Relaxed structures: Mg4Y5Zn

The amount of Ca in Mg4Y5Zn was varied, by putting it in place of one Y atom (site 2 of 3) in cells of 40, 20 and 10 atoms. In each cell the atoms and the lattice relaxed.

Mg4Y5Zn (P4/mmm), relaxed in PBEsol (our DFT code):
{"group": "P4/mmm", "cell": {"a": 3.653, "c": 19.153}, "sites": [["Mg", "2h", 0.5, 0.5, 0.1026], ["Mg", "2h", 0.5, 0.5, 0.3075], ["Y", "1a", 0, 0, 0], ["Y", "2g", 0, 0, 0.2052], ["Y", "2g", 0, 0, 0.4128], ["Zn", "1d", 0.5, 0.5, 0.5]]}

Mg4Y5Zn (P4/mmm), relaxed in vdW-DF3-opt1 (Quantum ESPRESSO):
{"group": "P4/mmm", "cell": {"a": 3.65, "c": 19.117}, "sites": [["Mg", "2h", 0.5, 0.5, 0.1027], ["Mg", "2h", 0.5, 0.5, 0.3074], ["Y", "1a", 0, 0, 0], ["Y", "2g", 0, 0, 0.2054], ["Y", "2g", 0, 0, 0.4128], ["Zn", "1d", 0.5, 0.5, 0.5]]}

Mg4Y5Zn (P4/mmm), relaxed in HSE06 (our DFT code):
{"group": "P4/mmm", "cell": {"a": 3.756, "c": 19.015}, "sites": [["Mg", "2h", 0.5, 0.5, 0.1026], ["Mg", "2h", 0.5, 0.5, 0.3059], ["Y", "1a", 0, 0, 0], ["Y", "2g", 0, 0, 0.2047], ["Y", "2g", 0, 0, 0.4104], ["Zn", "1d", 0.5, 0.5, 0.5]]}

Ca substituting for Y (site 2 of 3) in Mg4Y5Zn (P4/mmm), 5% Ca, relaxed in r2SCAN (our DFT code):
{"group": "I4mm", "cell": {"a": 7.482, "c": 38.293}, "sites": [["Ca", "2a", 0, 0, 0.1023], ["Mg", "8c", 0.2462, 0.2462, 0.5503], ["Mg", "8c", 0.2467, 0.2467, 0.6543], ["Mg", "8c", 0.2487, 0.2487, 0.948], ["Mg", "8c", 0.2499, 0.2499, 0.3467], ["Y", "2a", 0, 0, 0.2066], ["Y", "2a", 0, 0, 0.2946], ["Y", "2a", 0, 0, 0.3976], ["Y", "2a", 0, 0, 0.4979], ["Y", "2a", 0, 0, 0.6026], ["Y", "2a", 0, 0, 0.7074], ["Y", "2a", 0, 0, 0.7947], ["Y", "2a", 0, 0, 0.8969], ["Y", "2a", 0, 0, 0.9994], ["Y", "4b", 0, 0.5, 0.1024], ["Y", "4b", 0, 0.5, 0.2067], ["Y", "4b", 0, 0.5, 0.2947], ["Y", "4b", 0, 0.5, 0.3972], ["Y", "4b", 0, 0.5, 0.499], ["Zn", "8c", 0.2499, 0.2499, 0.7507]]}

Ca substituting for Y (site 2 of 3) in Mg4Y5Zn (P4/mmm), 5% Ca, relaxed in PBEsol (our DFT code):
{"group": "I4mm", "cell": {"a": 7.336, "c": 38.201}, "sites": [["Ca", "2a", 0, 0, 0.1023], ["Mg", "8c", 0.2456, 0.2456, 0.5501], ["Mg", "8c", 0.2469, 0.2469, 0.6546], ["Mg", "8c", 0.2482, 0.2482, 0.948], ["Mg", "8c", 0.2498, 0.2498, 0.3465], ["Y", "2a", 0, 0, 0.207], ["Y", "2a", 0, 0, 0.2943], ["Y", "2a", 0, 0, 0.3978], ["Y", "2a", 0, 0, 0.4974], ["Y", "2a", 0, 0, 0.6028], ["Y", "2a", 0, 0, 0.7079], ["Y", "2a", 0, 0, 0.7942], ["Y", "2a", 0, 0, 0.8969], ["Y", "2a", 0, 0, 0.9996], ["Y", "4b", 0, 0.5, 0.1025], ["Y", "4b", 0, 0.5, 0.2071], ["Y", "4b", 0, 0.5, 0.2943], ["Y", "4b", 0, 0.5, 0.3973], ["Y", "4b", 0, 0.5, 0.4987], ["Zn", "8c", 0.25, 0.25, 0.7507]]}

Ca substituting for Y (site 2 of 3) in Mg4Y5Zn (P4/mmm), 5% Ca, relaxed in HSE06 (our DFT code):
{"group": "I4mm", "cell": {"a": 7.519, "c": 38.141}, "sites": [["Ca", "2a", 0, 0, 0.102], ["Mg", "8c", 0.2462, 0.2462, 0.5502], ["Mg", "8c", 0.2466, 0.2466, 0.6538], ["Mg", "8c", 0.2491, 0.2491, 0.948], ["Mg", "8c", 0.2499, 0.2499, 0.8472], ["Y", "2a", 0, 0, 0.2061], ["Y", "2a", 0, 0, 0.2955], ["Y", "2a", 0, 0, 0.3976], ["Y", "2a", 0, 0, 0.4979], ["Y", "2a", 0, 0, 0.6024], ["Y", "2a", 0, 0, 0.7068], ["Y", "2a", 0, 0, 0.7955], ["Y", "2a", 0, 0, 0.8971], ["Y", "2a", 0, 0, 0.9992], ["Y", "4b", 0, 0.5, 0.1022], ["Y", "4b", 0, 0.5, 0.2061], ["Y", "4b", 0, 0.5, 0.2955], ["Y", "4b", 0, 0.5, 0.3973], ["Y", "4b", 0, 0.5, 0.4989], ["Zn", "8c", 0.2497, 0.2497, 0.7508]]}

Ca substituting for Y (site 2 of 3) in Mg4Y5Zn (P4/mmm), 10% Ca, relaxed in r2SCAN (our DFT code):
20
Lattice="-3.7597 3.7597 0 -3.7597 -3.7597 0 3.7597 0 19.0445" pbc="T T T"
Mg -1.88 -1.88 1.885
Mg -1.88 1.88 1.885
Y -3.76 0 3.897
Ca 0 0 3.895
Mg -1.88 -1.88 5.896
Mg -1.88 1.88 5.896
Y -3.76 0 7.884
Y 0 0 7.897
Zn -1.88 -1.88 9.569
Zn -1.88 1.88 9.569
Y -3.76 0 11.248
Y 0 0 11.237
Mg -1.88 -1.88 13.212
Mg -1.88 1.88 13.212
Y -3.76 0 15.133
Y 0 0 15.129
Mg -1.88 -1.88 17.05
Mg -1.88 1.88 17.05
Y -3.76 0 18.963
Y 0 0 18.983

Ca substituting for Y (site 2 of 3) in Mg4Y5Zn (P4/mmm), 10% Ca, relaxed in PBEsol (our DFT code):
20
Lattice="-3.6907 3.6907 0 -3.6907 -3.6907 0 3.6907 0 18.9628" pbc="T T T"
Mg -1.845 -1.845 1.869
Mg -1.845 1.845 1.869
Y -3.691 0 3.885
Ca 0 0 3.884
Mg -1.845 -1.845 5.883
Mg -1.845 1.845 5.883
Y -3.691 0 7.87
Y 0 0 7.884
Zn -1.845 -1.845 9.533
Zn -1.845 1.845 9.533
Y -3.691 0 11.191
Y 0 0 11.182
Mg -1.845 -1.845 13.15
Mg -1.845 1.845 13.15
Y -3.691 0 15.066
Y 0 0 15.061
Mg -1.845 -1.845 16.972
Mg -1.845 1.845 16.972
Y -3.691 0 18.867
Y 0 0 18.887

Ca substituting for Y (site 2 of 3) in Mg4Y5Zn (P4/mmm), 10% Ca, relaxed in HSE06 (our DFT code):
20
Lattice="-3.772 3.772 0 -3.772 -3.772 0 3.772 0 19.0376" pbc="T T T"
Mg -1.886 -1.886 1.875
Mg -1.886 1.886 1.875
Y -3.772 0 3.888
Ca 0 0 3.883
Mg -1.886 -1.886 5.881
Mg -1.886 1.886 5.881
Y -3.772 0 7.859
Y 0 0 7.872
Zn -1.886 -1.886 9.565
Zn -1.886 1.886 9.565
Y -3.772 0 11.271
Y 0 0 11.26
Mg -1.886 -1.886 13.228
Mg -1.886 1.886 13.228
Y -3.772 0 15.137
Y 0 0 15.133
Mg -1.886 -1.886 17.044
Mg -1.886 1.886 17.044
Y -3.772 0 18.949
Y 0 0 18.973

Ca substituting for Y (site 2 of 3) in Mg4Y5Zn (P4/mmm), 20% Ca, relaxed in r2SCAN (our DFT code):
10
Lattice="3.7216 0 0 0 3.7216 0 0 0 19.7055" pbc="T T T"
Mg 1.861 1.861 1.848
Ca 0 0 4.028
Mg 1.861 1.861 6.194
Y 0 0 8.265
Zn 1.861 1.861 9.98
Y 0 0 11.645
Mg 1.861 1.861 13.667
Y 0 0 15.64
Mg 1.861 1.861 17.58
Y 0 0 19.532

Ca substituting for Y (site 2 of 3) in Mg4Y5Zn (P4/mmm), 20% Ca, relaxed in PBEsol (our DFT code):
10
Lattice="3.6516 0 0 0 3.6516 0 0 0 19.6786" pbc="T T T"
Mg 1.826 1.826 1.828
Ca 0 0 4.018
Mg 1.826 1.826 6.201
Y 0 0 8.289
Zn 1.826 1.826 9.978
Y 0 0 11.619
Mg 1.826 1.826 13.645
Y 0 0 15.623
Mg 1.826 1.826 17.55
Y 0 0 19.481

Ca substituting for Y (site 2 of 3) in Mg4Y5Zn (P4/mmm), 20% Ca, relaxed in vdW-DF3-opt1 (Quantum ESPRESSO):
10
Lattice="3.6464 0 0 0 3.6464 0 0 0 19.651" pbc="T T T"
Mg 1.823 1.823 1.835
Ca 0 0 4.01
Mg 1.823 1.823 6.18
Y 0 0 8.274
Zn 1.823 1.823 9.962
Y 0 0 11.598
Mg 1.823 1.823 13.627
Y 0 0 15.603
Mg 1.823 1.823 17.53
Y 0 0 19.461

Ca substituting for Y (site 2 of 3) in Mg4Y5Zn (P4/mmm), 20% Ca, relaxed in HSE06 (our DFT code):
10
Lattice="3.7421 0 0 0 3.7421 0 0 0 19.6552" pbc="T T T"
Mg 1.871 1.871 1.82
Ca 0 0 3.997
Mg 1.871 1.871 6.169
Y 0 0 8.222
Zn 1.871 1.871 9.966
Y 0 0 11.657
Mg 1.871 1.871 13.658
Y 0 0 15.615
Mg 1.871 1.871 17.533
Y 0 0 19.469
